HfVRuNi (P4mm)

This crystal was modelled from HfTiRuCo (P4mm) by replacing Co by Ni, then replacing Ti by V.

How was it computed?
PBEsol: plane-wave DFT (VASP), gave the structure
SevenNet-l3i5: machine-learned potential, relaxed for itself
r2SCAN: meta-GGA DFT (Quantum ESPRESSO), at the PBEsol geometry
TASK: meta-GGA DFT (VASP), at the PBEsol geometry

Computing times, on virtual CPUs of a shared Intel Xeon server
Method | k-points | One run
PBEsol (VASP) | 11×11×6 | not given
r2SCAN (Quantum ESPRESSO) | 11×11×6 | 6.5 min on 4 CPUs
TASK (VASP) | 11×11×6 | not given
RPA@r2SCAN (VASP) | n/a | not given
SevenNet-l3i5 | n/a | under 1 s on 1 CPU
One run is the wall time to compute the 4-atom cell from scratch, at fixed geometry with those k-points, plus any analysis of its bands, orbitals and charges, which differs between methods. The RPA's time for a cell covers about twenty starts of its program, on the primitive cell and several k-meshes, which count as one run.

The properties listed below are for a state with no moment on Ni. The Fermi velocity is from interpolated bands, which at times puts it 10 to 20% too low. TASK is a meta-GGA for band gaps, whose exchange depends strongly on the kinetic energy density, with LDA correlation. The density of states is a broadened average over interpolated bands, and can be 20% or more from the value at the Fermi level itself.

Where are the atoms?
The crystal is tetragonal (P4mm). Its primitive cell in POSCAR format:
HfVRuNi
1.0
2.9955 0 0
0 2.9955 0
0 0 6.3482
V Ni Ru Hf
1 1 1 1
Direct
0 0 0.4851
0.5 0.5 0.2823
0.5 0.5 0.7076
0 0 0.9966

What does the calculation predict?
Formation energy (eV/atom): PBEsol gives −0.322, SevenNet-l3i5 gives −0.443
Volume per atom (Å³): PBEsol gives 14.24, SevenNet-l3i5 gives 14.87
Bulk modulus (GPa): SevenNet-l3i5 gives 189
Density of states at E_F (states/eV per atom): PBEsol gives 1.09, r2SCAN gives 0.99, TASK gives 0.90
Mean Fermi velocity (10⁵ m/s): PBEsol gives 2.2, r2SCAN gives 2.4, TASK gives 2.5

It has no band gap in PBEsol, and the states at the Fermi level are mainly V d and Ni d.

What is known of its stability?
At 0 K, SevenNet-l3i5 finds no imaginary vibration in a supercell of 16 atoms. The RPA's numerical error is about 5 meV per atom in a crystal with a clear gap and 15 in one without, or at times three times that, so it doesn't resolve smaller differences. Its formation energies count from magnetic elements whose own energies can be 0.1 to 0.2 eV per atom off. In RPA@r2SCAN (VASP), at the PBEsol geometry and so with some strain energy, this crystal's formation energy from the elements is −0.310 eV/atom.